Crystal record: Ti3W3Zn4 (Amm2)

The starting structure is that of Ta3Ga2 (P4/mbm), with Ga replaced by Zn and Ta replaced by equal parts of Ti and W in one ordered arrangement.

The geometry is from PBE (VASP, 450 eV cutoff) under symmetry constraints. Single-point runs followed with LAK (VASP). Values from the machine-learned potential PET-OMAD-S follow a separate relaxation.

Computing times, on virtual CPUs of a shared server
Method | k-points | One run
PBE (VASP) | 10×5×5 | 3.5 min on 2 CPUs
LAK (VASP) | 10×5×5 | 4.4 min on 6 CPUs
PET-OMAD-S | n/a | under 1 s on 1 CPU
One run is the wall time to compute the 10-atom cell from scratch, at fixed geometry with those k-points, plus any analysis of its bands, orbitals and charges, which differs between methods.

A machine-learned potential finds that this structure, once disturbed, distorts and gains at least 33 meV per atom. The density of states is a broadened average over interpolated bands, and can be 20% or more from the value at the Fermi level itself.

Property | Method and value
Formation energy (eV/atom) | PBE gives 0.154, PET-OMAD-S gives 0.105
Volume per atom (Å³) | PBE gives 15.45, PET-OMAD-S gives 14.75
Density of states at E_F (states/eV per atom) | PBE gives 0.93, LAK gives 0.78

It has no band gap in PBE, and the states at the Fermi level are mainly Ti d and W d.

At 0 K, PET-OMAD-S finds it unstable against strain. In PBE it is unstable against its elements.

The crystal is orthorhombic (Amm2). Its primitive cell in extended XYZ format, in Å:
10
Lattice="3.265 0 0 0 4.8115 4.9165 0 -4.8115 4.9165" pbc="T T T"
Ti 1.633 0 1.771
Ti 1.633 -1.719 4.913
Ti 1.633 1.719 4.913
Zn 0 -3.625 4.953
Zn 0 0 3.673
Zn 0 0 6.068
Zn 0 3.625 4.953
W 1.633 0 8.024
W 0 2.31 7.407
W 0 -2.31 7.407